Crystal record: BaSrBiInS5 (Cmc21)

This crystal was built from Ba2BiInS5 (Cmc21) by replacing 50% of the Ba by Sr in an ordered pattern.

How was it computed?
The DFT code relaxed the cell in r2SCAN, with the DFT code's soft PAW datasets, plane waves to 500 eV, Gaussian smearing of 0.02 eV. That geometry also served for the hybrid HSE06. A copy was also relaxed with PBEsol.

Computing times, on virtual CPUs of a shared AMD EPYC server
Method | k-points | One run
r2SCAN | 6×6×2 | 2 min on 2 CPUs
PBEsol | 6×6×2 | 2.6 min on 1 CPU
HSE06 | 3×3×1 | 47 s on 2 CPUs
DD-r2SCANH+SOC | 3×3×1 | 4.7 min on 6 CPUs
One run is the wall time to compute the 18-atom cell from scratch, at fixed geometry with those k-points, plus any analysis of its bands, orbitals and charges, which differs between methods. One run of DD-r2SCANH+SOC leaves out the run for its permittivity.

Spin-orbit coupling is left out of the properties listed below, though the crystal holds Bi. The formation energy's elemental references include the S8 molecule.

What does the calculation predict?
Method | Band gap (eV) | Formation energy (eV/atom) | Volume per atom (Å³) | Mean static permittivity
r2SCAN | 1.94 | −1.490 | 26.60 | 24.9
HSE06 | 2.40 | n/a | n/a | n/a
PBEsol | 1.44 | −1.301 | 25.43 | 21.7

In r2SCAN the gap is indirect; the valence edge is mainly S p; the conduction edge is mainly In s and S p. r2SCAN+D4+SOC in a DFT program has no result, as its dispersion term jumps near this geometry.

What is known of its stability?
At 0 K, r2SCAN finds no imaginary vibration at the zone centre.

Where are the atoms?
data_BaSrBiInS5
_symmetry_space_group_name_H-M 'Cmc21'
_symmetry_Int_Tables_number 36
_cell_length_a 4.109
_cell_length_b 18.28
_cell_length_c 12.746
_cell_angle_alpha 90
_cell_angle_beta 90
_cell_angle_gamma 90
loop_
_atom_site_label
_atom_site_fract_x
_atom_site_fract_y
_atom_site_fract_z
S1 0 0.0439 0.3668
S2 0 0.7147 0.4857
S3 0 0.6813 0.1822
S4 0 0.3557 0.3073
S5 0 0.4886 0.09
In1 0 0.5515 0.2568
Ba1 0 0.1106 0.9976
Sr1 0 0.1316 0.6254
Bi1 0 0.2146 0.3375